KAg2NbS4 (I-42m)

KAg2NbS4 was modelled from KAg2SbS4 (I-42m) by replacing Sb by Nb.

How was it computed?
Structure relaxed by PBE in the program VASP. Also run on that structure: SCAN (GPAW). Relaxed separately: the machine-learned potential PET-OMAD-S.

Computing times, on virtual CPUs of a shared server
Method | k-points | One run
PBE (VASP) | 5×5×5 | not given
SCAN (GPAW) | 5×5×5 | 4.6 min on 4 CPUs
PET-OMAD-S | n/a | under 1 s on 1 CPU
One run is the wall time to compute the 8-atom cell from scratch, at fixed geometry with those k-points, plus any analysis of its bands, orbitals and charges, which differs between methods.

The formation energy's elemental references include the S8 molecule.

Where are the atoms?
The crystal is tetragonal (I-42m). Its primitive cell in extended XYZ format, in Å:
8
Lattice="-3.318 -3.318 4.7209 3.318 3.318 4.7209 -3.318 3.318 -4.7209" pbc="T T T"
S -1.317 -1.317 6.068
S -1.317 1.317 3.373
S -2.001 2.001 -1.348
S 1.317 1.317 6.068
K 0 0 0
Ag 0 3.318 2.36
Ag -3.318 0 2.36
Nb 0 0 4.721

K has 4 S at 3.13 Å; Nb has 4 S at 2.30 Å; Ag has 4 S at 2.60 Å.

What does the calculation predict?
Band gap (eV): PBE gives 0.90, SCAN gives 1.12
Formation energy (eV/atom): PBE gives −0.703, PET-OMAD-S gives −0.680
Volume per atom (Å³): PBE gives 25.99, PET-OMAD-S gives 23.90
Bulk modulus (GPa): PBE gives 32, PET-OMAD-S gives 36
Harmonic-mean electron mass (m_e): PBE gives 0.466
Shear modulus (GPa): PBE gives 7, PET-OMAD-S gives 8
Debye temperature from elasticity (K): PBE gives 151, PET-OMAD-S gives 163
Highest TO phonon at Γ (cm⁻¹): PBE gives 401, PET-OMAD-S gives 411

In PBE the gap is direct; the valence edge is mainly S p and Ag d; the conduction edge is mainly Nb d.

What is known of its stability?
At 0 K, PBE finds no imaginary vibration at the zone centre.